Crystal record: Ba4Hg2BiAsSb2 (Pm)

This crystal was modelled from Ba2HgAsSb (P21/m) by replacing 50% of the As by Bi in an ordered pattern.

How was it computed?
We optimised the atoms and lattice with plane-wave r2SCAN in our DFT code, keeping the symmetry. For comparison we relaxed it with the hybrid HSE06 (our DFT code) and PBEsol (our DFT code).

Computing times, on virtual CPUs of a shared AMD EPYC server
Method | k-points | One run
r2SCAN (our DFT code) | 4×6×3 | 3 min on 1 CPU
r2SCAN (VASP) | 4×6×3 | not given
PBEsol (our DFT code) | 4×6×3 | 95 s on 1 CPU
TASK (GPAW) | 4×6×3 | not given
TASK (VASP) | 4×6×3 | not given
HSE06 (our DFT code) | 4×6×3 | 2.9 min on 6 CPUs
HSE03 (our DFT code) | 2×3×2 | 1.9 min on 1 CPU
One run is the wall time to compute the 10-atom cell from scratch, at fixed geometry with those k-points, plus any analysis of its bands, orbitals and charges, which differs between methods. Semilocal runs correct the energies, forces and stresses of HSE03 (our DFT code) for a coarse k-mesh, and a single run's time leaves them out.

An atom moved by 1.4 Å as the cell relaxed, so its bonds may not be those that it was built with. Spin-orbit coupling is left out of the properties listed below, though the crystal holds Bi, Hg and Sb.

Where are the atoms?
data_Ba4Hg2BiAsSb2
_symmetry_space_group_name_H-M 'Pm'
_symmetry_Int_Tables_number 6
_cell_length_a 8.594
_cell_length_b 4.926
_cell_length_c 9.164
_cell_angle_alpha 90
_cell_angle_beta 107.42
_cell_angle_gamma 90
loop_
_atom_site_label
_atom_site_fract_x
_atom_site_fract_y
_atom_site_fract_z
Bi1 0.7789 0.5 0.7204
As1 0.1486 0 0.2477
Sb1 0.6296 0.5 0.2134
Sb2 0.3022 0 0.776
Ba1 0.3567 0.5 0.4769
Ba2 0.8974 0 0.4991
Ba3 0.1701 0.5 0.9963
Ba4 0.7711 0 0.9956
Hg1 0.4981 0.5 0.8599
Hg2 0.4473 0 0.2146

What does the calculation predict?
Property | r2SCAN | HSE06 | PBEsol
Band gap (eV) | 0.16 | 0.37 | 0.00
Formation energy (eV/atom) | −0.966 | −0.924 | −0.822
Volume per atom (Å³) | 37.02 | 36.83 | 35.13
Bulk modulus (GPa) | n/a | 29 | 33

The r2SCAN gap is so narrow that the bands may be crossed or inverted. Local-orbital BLYP in the program SIESTA has no result, as its relaxation didn't settle in 14 steps.

What is known of its stability?
At 0 K, r2SCAN finds no imaginary vibration at the zone centre.